Relaxed structures: In2Ga2AsSb3

In In2Ga2AsSb3, one Sb atom in 12 (site 3 of 3) was replaced by P or Te. All runs used one cell of 32 atoms, in which the atoms and the lattice relaxed.

P substituting for Sb (site 3 of 3) in In2Ga2AsSb3 (Pm), 1 in 12, relaxed in r2SCAN:
32
Lattice="-7.1807 0 -7.5622 7.2151 0 -7.5949 7.1979 -8.69 -0.0164" pbc="T T T"
Ga -0.113 0 -14.126
Sb 2.614 -4.356 -14.007
Sb 6.383 -6.54 -12.74
In 3.577 -2.155 -12.576
In 3.572 -6.519 -12.514
In 7.444 -6.535 -10.129
In 0.246 -2.155 -10.112
As 2.757 -6.546 -9.982
As 10.102 -6.536 -10.017
As 2.904 -2.154 -10.001
Ga 3.567 -4.369 -8.911
Ga -3.618 0 -8.892
Ga 3.786 0 -8.893
Sb 6.237 -4.36 -8.815
Sb -0.961 -4.33 -8.798
Sb -0.956 0 -8.812
Sb -4.662 0 -6.454
Sb 2.667 0 -6.46
Sb 2.596 -4.334 -6.429
Ga 0.016 0 -6.387
Ga 7.15 -4.372 -6.348
Ga -0.048 -4.318 -6.332
Sb 6.365 -2.15 -5.161
Sb 6.377 -6.565 -5.084
Sb -0.821 -2.125 -5.068
In 3.56 -6.535 -4.997
In 3.554 -2.171 -4.935
In 7.257 -6.653 -2.406
As 2.739 -2.144 -2.404
In 0.059 -2.037 -2.389
Ga 3.55 -4.321 -1.332
P -0.988 0 -1.198

P substituting for Sb (site 3 of 3) in In2Ga2AsSb3 (Pm), 1 in 12, relaxed in PBEsol:
32
Lattice="-7.1439 0 -7.526 7.1801 0 -7.5605 7.162 -8.6536 -0.0172" pbc="T T T"
Ga -0.119 0 -14.061
Sb 2.603 -4.34 -13.944
Sb 6.352 -6.513 -12.678
In 3.553 -6.492 -12.452
In 3.558 -2.146 -12.519
In 7.418 -6.51 -10.084
In 0.256 -2.143 -10.067
As 10.061 -6.508 -9.971
As 2.899 -2.145 -9.953
As 2.74 -6.519 -9.933
Ga 3.55 -4.353 -8.873
Ga -3.601 0 -8.851
Ga 3.773 0 -8.857
Sb -0.953 -4.305 -8.762
Sb 6.209 -4.348 -8.779
Sb -0.951 0 -8.775
Sb 2.584 -4.314 -6.401
Sb -4.642 0 -6.423
Ga 0.019 0 -6.358
Sb 2.661 0 -6.432
Ga 7.11 -4.355 -6.317
Ga -0.052 -4.298 -6.3
Sb 6.345 -6.54 -5.057
Sb 6.334 -2.14 -5.135
In 3.54 -6.507 -4.976
Sb -0.817 -2.114 -5.04
In 3.535 -2.162 -4.909
In 7.218 -6.624 -2.392
As 2.722 -2.135 -2.39
In 0.056 -2.029 -2.374
Ga 3.532 -4.3 -1.33
P -0.982 0 -1.197

Te substituting for Sb (site 3 of 3) in In2Ga2AsSb3 (Pm), 1 in 12, spin-polarized, relaxed in r2SCAN:
32
Lattice="-7.2437 0 -7.6197 7.2338 0 -7.6103 7.2388 -8.8598 0.0047" pbc="T T T"
Sb 2.615 -4.433 -14.066
Ga -0.003 0 -13.918
Sb 6.384 -6.631 -12.749
In 3.556 -6.639 -12.603
In 3.548 -2.223 -12.606
In 7.396 -6.64 -10.113
In 0.158 -2.22 -10.118
As 2.833 -6.658 -10.029
As 10.064 -6.615 -10.036
As 2.825 -2.244 -10.041
Ga 3.532 -4.442 -8.972
Ga -3.682 0 -8.985
Ga 3.411 0 -8.998
Sb -1.014 -4.423 -8.816
Sb 6.225 -4.437 -8.811
Sb -0.991 0 -8.841
Sb 2.62 -4.427 -6.451
Sb -4.596 0 -6.462
Ga -0.031 -4.419 -6.371
Ga 7.208 -4.441 -6.366
Ga -0.028 0 -6.391
Sb 2.629 0 -6.433
Sb 6.384 -6.662 -5.136
Sb -0.855 -2.198 -5.141
Sb 6.389 -2.229 -5.134
In 3.553 -6.637 -4.991
In 3.561 -2.221 -4.988
In 7.431 -6.564 -2.533
In 0.193 -2.296 -2.537
As 2.838 -2.201 -2.414
Ga 3.537 -4.418 -1.357
Te -0.995 0 -1.214

Te substituting for Sb (site 3 of 3) in In2Ga2AsSb3 (Pm), 1 in 12, spin-polarized, relaxed in PBEsol:
32
Lattice="-7.2058 0 -7.5842 7.1915 0 -7.5707 7.1986 -8.8212 0.0068" pbc="T T T"
Sb 2.599 -4.414 -13.999
Ga -0.011 0 -13.85
Sb 6.342 -6.601 -12.682
In 3.528 -6.608 -12.536
In 3.52 -2.212 -12.546
In 7.356 -6.613 -10.063
In 0.158 -2.209 -10.07
As 2.814 -6.628 -9.974
As 10.011 -6.589 -9.983
As 2.812 -2.232 -9.99
Ga 3.4 0 -8.955
Ga 3.51 -4.423 -8.933
Ga -3.662 0 -8.95
Sb -1.011 -4.398 -8.772
Sb 6.187 -4.423 -8.765
Sb -0.986 0 -8.8
Sb 2.606 -4.407 -6.421
Sb -4.57 0 -6.438
Ga -0.028 0 -6.359
Sb 2.619 0 -6.401
Ga -0.035 -4.397 -6.334
Ga 7.163 -4.424 -6.328
Sb 6.345 -6.635 -5.107
Sb -0.854 -2.186 -5.114
Sb 6.35 -2.22 -5.105
In 3.528 -6.609 -4.968
In 3.535 -2.213 -4.959
In 7.384 -6.536 -2.514
In 0.185 -2.285 -2.521
As 2.821 -2.193 -2.397
Ga 3.517 -4.399 -1.355
Te -0.991 0 -1.21
